Tm4Ni2InGe4 (C2/m)

The starting structure is Materials Project mp-13511.

Method
VASP relaxed the atoms and the lattice in PBE, with PBE PAW potentials (Ni_pv, Ge_d, In_d, Tm_3), a 520 eV cutoff, Gaussian smearing of 0.1 eV and 6×4×6 k-points along the computed cell's own vectors. The spins are collinear and spin–orbit coupling is left out, so no moment has an orbital part. An atom's moment is the part within a sphere round it, so the atoms' moments needn't add up to the cell's.

Computing times, on virtual CPUs of a shared Intel Xeon server
Method | k-points | Work | Runs | Total CPU time
PBE (VASP) | 6×4×6 | 1 cell of 11 atoms, relaxed | 7 | 10 h
A total includes any relaxation, mostly from another method's geometry, and further runs for band edges, spin states, other properties or references, whose cells and meshes can differ.

The 4f electrons of Tm are frozen in the core, as in Tm³⁺, so no computed moment includes theirs. By Hund's rules the free ion has 7 μB, from spin and orbit together, and a crystal's field can lower that. The PBE formation energy is against the pure elements, each relaxed by the same method, and has no fitted corrections. In a test on known compounds, such values lay typically 0.05 eV per atom from measured enthalpies, and over 0.18 in one case of ten. It doesn't show whether the crystal is stable against other compounds.

Results
Property | Method and value
Net spin moment of the 11-atom cell, without the 4f electrons of Tm | PBE gives 0.00 μB
Formation energy | PBE gives −0.765 eV/atom
Volume | PBE gives 19.36 Å³ per atom

In PBE the state given has no atom with a moment of 0.1 μB or more, and no gap or one of under 0.1 eV. Its spins started with sizes of 1.5 μB on Ni. The crystal was first relaxed from a start with parallel spins, and two other patterns of signs were then tried at that geometry. Both ended with much the same moments as the first. An order that wasn't tried may lie lower. The relaxation kept the symmetry of the atoms and their starting spins. Any distortions of under 0.02 Å were then averaged out.

Structure
The crystal is monoclinic (C2/m). Its 11-atom cell in fractional coordinates:
a, b, c = 4.201, 6.974, 7.954 Å; α, β, γ = 107.96°, 105.31°, 90°
Ni 0.7826 0.3566 0.5651
Ni 0.2174 0.6434 0.4349
Ge 0.9345 0.3365 0.8691
Ge 0.0655 0.6635 0.1309
Ge 0.7975 0.732 0.5951
Ge 0.2025 0.268 0.4049
In 0 0 0
Tm 0.656 0.9377 0.3119
Tm 0.344 0.0623 0.6881
Tm 0.5921 0.3923 0.1841
Tm 0.4079 0.6077 0.8159

Spin moments in μB, without the 4f electrons of Tm, in the same order of atoms:
PBE: 0.00 0.00 0.00 0.00 0.00 0.00 0.00 0.00 0.00 0.00 0.00